Computed properties of Mg2Ni4C (I41/amd)

The starting structure is a calculated one, made by putting other elements into a structure from the Materials Project or the Crystallography Open Database and relaxing it with the learned potential PET-OMat.

Structure relaxed by r2SCAN in the program VASP. Relaxed separately: the machine-learned potential MACE-MPA-0.

Computing times, on virtual CPUs of a shared Intel Xeon server
Method | k-points | One run
r2SCAN (VASP) | 8×8×8 | not given
MACE-MPA-0 | n/a | under 1 s on 1 CPU
PBEsol+DMFT (w2dynamics) | 10×10×10 | 7.2 min on 16 CPUs
One run is the wall time to compute the 14-atom cell from scratch, at fixed geometry with those k-points, plus any analysis of its bands, orbitals and charges, which differs between methods. DMFT's k-points and times are for primitive cells, which can have fewer atoms, and one run covers its bands and all the iterations of its loop.

The properties listed below are for a state with no moment on Ni. The formation energy's elemental references include diamond-cubic C. The density of states is a broadened average over interpolated bands, and can be 20% or more from the value at the Fermi level itself.

The crystal is tetragonal (I41/amd). Its primitive cell in extended XYZ format, in Å:
14
Lattice="0 -3.8018 0 -3.8018 0 0 1.9009 -1.9009 -11.2192" pbc="T T T"
C 0 -1.901 -5.61
C -1.901 -1.901 0
Mg 0 -3.802 -1.787
Mg -1.901 -3.802 -3.822
Mg -1.901 -3.802 -7.397
Mg -1.901 -1.901 -9.432
Ni 0 -3.802 -5.661
Ni 0 -1.901 -11.168
Ni 0 -1.901 -0.051
Ni -1.901 -1.901 -5.558
Ni -1.901 -1.901 -1.875
Ni 0 -1.901 -3.735
Ni 0 -1.901 -7.484
Ni 0 -3.802 -9.345

Method | Formation energy (eV/atom) | Volume per atom (Å³) | Bulk modulus (GPa) | Density of states within 0.4 eV of E_F (states/eV per atom)
r2SCAN | −0.150 | 11.58 | n/a | 0.50
MACE-MPA-0 | −0.170 | 11.89 | 127 | n/a

It has no band gap in r2SCAN, and the states at the Fermi level are mainly Ni d. Dynamical mean-field theory (PBEsol+DMFT in w2dynamics; U = 8.5 eV and J = 0.93 eV on Ni d) describes the paramagnet at 600 K. Such results depend on U and J. The paramagnet is a Fermi liquid. It has a mass enhancement of 1.3 and no large unscreened d moment.

At 0 K, MACE-MPA-0 finds no imaginary vibration in a supercell of 56 atoms.